Orthorhombic Mg2TlAlBr8 from first principles

Mg2TlAlBr8 was built from Mg2TlInI8 (Cmmm; itself made from CaPbI4 by substitution) by replacing In by Al, then replacing I by Br.

How was it computed?
The geometry is from PBEsol (VASP, 450 eV cutoff) under symmetry constraints. Single-point runs followed with the hybrid HSE06@PBE (GPAW). Values from the machine-learned potential PET-MAD-S 1.6 follow a separate relaxation.

Computing times, on virtual CPUs of a shared server
Method | k-points | One run
PBEsol (VASP) | 4×4×3 | not given
HSE06@PBE (GPAW) | 2×2×2 | 3.3 min on 2 CPUs
PET-MAD-S 1.6 | n/a | under 1 s on 1 CPU
One run is the wall time to compute the 12-atom cell from scratch, at fixed geometry with those k-points, plus any analysis of its bands, orbitals and charges, which differs between methods.

A machine-learned potential finds that this structure, once disturbed, distorts and gains at least 99 meV per atom. Spin-orbit coupling is left out of the properties listed below, though the crystal holds Tl. The formation energy's elemental references include the Br2 molecule.

Where are the atoms?
The crystal is orthorhombic (Cmmm). Its primitive cell in POSCAR format:
Mg2TlAlBr8
1.0
4.6549 -4.418 0
4.6549 4.418 0
0 0 8.4304
Mg Al Br Tl
2 1 8 1
Direct
0.5 0.5 0.2536
0.5 0.5 0.7464
0 0 0.5
0.8023 0.1977 0.2949
0.3261 0.3261 0
0.6739 0.6739 0
0.1977 0.8023 0.2949
0.8023 0.1977 0.7051
0.2924 0.2924 0.5
0.7076 0.7076 0.5
0.1977 0.8023 0.7051
0 0 0

What does the calculation predict?
Property | Method and value
Band gap (eV) | PBEsol gives 0.97, HSE06@PBE gives 1.80
Formation energy (eV/atom) | PBEsol gives −1.247, PET-MAD-S 1.6 gives −1.404
Volume per atom (Å³) | PBEsol gives 28.90, PET-MAD-S 1.6 gives 29.62
Harmonic-mean electron mass (m_e) | PBEsol gives 0.488

In PBEsol the gap is indirect; the valence edge is mainly Br p and Tl s.

What is known of its stability?
At 0 K, PET-MAD-S 1.6 finds it unstable, with imaginary vibration at the zone centre (down to 140i cm⁻¹).